Sc4SiGe3 (P-1)

This crystal was built from ScSi (Cmcm) by replacing 75% of the Si by Ge in an ordered pattern, then rearranging the Ge and Si atoms into a pattern of space group P-1.

We optimised the atoms and lattice with plane-wave r2SCAN in VASP, keeping the symmetry. For comparison we relaxed it with PBEsol (VASP) and the machine-learned potential PET-OMAD-S.

Computing times, on virtual CPUs of a shared AMD EPYC server
Method | k-points | One run
r2SCAN (VASP) | 5×5×4 | 4.1 min on 16 CPUs
PBEsol (VASP) | 5×5×4 | 3.6 min on 12 CPUs
TM (VASP) | 5×5×4 | 15 min on 16 CPUs
PET-OMAD-S | n/a | under 1 s on 1 CPU
One run is the wall time to compute the 16-atom cell from scratch, at fixed geometry with those k-points, plus any analysis of its bands, orbitals and charges, which differs between methods.

The density of states is a broadened average over interpolated bands, and can be 20% or more from the value at the Fermi level itself. The k-mesh alone can make changes of about 3% in the density of states, so its trend here is hardly resolved.

data_Sc4SiGe3
_symmetry_space_group_name_H-M 'P-1'
_symmetry_Int_Tables_number 2
_cell_length_a 6.575
_cell_length_b 6.577
_cell_length_c 8.027
_cell_angle_alpha 72.21
_cell_angle_beta 72.2
_cell_angle_gamma 69.35
loop_
_atom_site_label
_atom_site_fract_x
_atom_site_fract_y
_atom_site_fract_z
Ge1 0.2136 0.9652 0.2051
Ge2 0.2903 0.5345 0.294
Ge3 0.7842 0.0401 0.2939
Si1 0.7098 0.4584 0.208
Sc1 0.0098 0.2635 0.4311
Sc2 0.4873 0.2405 0.066
Sc3 0.4862 0.24 0.5706
Sc4 0.0133 0.2664 0.9306

Property | Method and value
Formation energy (eV/atom) | r2SCAN gives −0.895, PBEsol gives −0.900, PET-OMAD-S gives −0.910
Volume per atom (Å³) | r2SCAN gives 18.85, PBEsol gives 18.35, PET-OMAD-S gives 18.31
Bulk modulus (GPa) | PET-OMAD-S gives 96
Density of states within 0.4 eV of E_F (states/eV per atom) | r2SCAN gives 0.48, PBEsol gives 0.52

It has no band gap in r2SCAN, and the states at the Fermi level are mainly Sc d. r2SCAN in the program GPAW has no result, as it didn't converge within the allowed steps.

At 0 K, PET-OMAD-S finds no imaginary vibration in a supercell of 64 atoms.